Sn3Si5Ge8 (Cm)

The starting structure is that of SiGe (F-43m), with 3/8 of the Si replaced by Sn in one ordered arrangement.

How was it computed?
The geometry is from PBE (GPAW, 550 eV cutoff) under symmetry constraints. Single-point runs followed with the hybrid HSE06 (VASP). Values from the machine-learned potential PET-OMat-S follow a separate relaxation.

Computing times, on virtual CPUs of a shared server
Method | k-points | One run
PBE (GPAW) | 6×6×2 | 3.6 min on 8 CPUs
revTPSS (VASP) | 6×6×2 | not given
HSE06 (VASP) | 4×4×1 | not given
PET-OMat-S | n/a | under 1 s on 1 CPU
One run is the wall time to compute the 16-atom cell from scratch, at fixed geometry with those k-points, plus any analysis of its bands, orbitals and charges, which differs between methods.

Where are the atoms?
The crystal is monoclinic (Cm). Its primitive cell in fractional coordinates:
a, b, c = 7.119, 7.119, 14.297 Å; α, β, γ = 99.49°, 99.49°, 33.61°
Si 0.9972 0.9971 0.9969
Si 0.5044 0.5044 0.7616
Si 0.2466 0.2466 0.3696
Si 0.5001 0.5001 0.2458
Si 0.2498 0.2498 0.8766
Ge 0.4338 0.4338 0.9096
Ge 0.951 0.951 0.6718
Ge 0.427 0.427 0.3908
Ge 0.6811 0.6811 0.2874
Ge 0.9481 0.9481 0.1542
Ge 0.1787 0.1787 0.0202
Ge 0.6861 0.6861 0.7929
Ge 0.1948 0.1948 0.522
Sn 0.9983 0.9983 0.4968
Sn 0.7487 0.7487 0.124
Sn 0.7542 0.7542 0.6297

Si has 4 Ge at 2.40 to 2.48 Å; Sn has 4 Ge at 2.61 to 2.69 Å.

What is known of its stability?
At 0 K, PET-OMat-S finds no imaginary vibration in a supercell of 64 atoms. In PBE another ordering, of space group Cm, lies 3 meV/atom lower.

What does the calculation predict?
Band gap (eV): PBE gives 0.00, HSE06 gives 0.63
Formation energy (eV/atom): PBE gives 0.064, PET-OMat-S gives 0.060
Volume per atom (Å³): PBE gives 24.70, PET-OMat-S gives 24.62
Bulk modulus (GPa): PET-OMat-S gives 59

It has no band gap in PBE.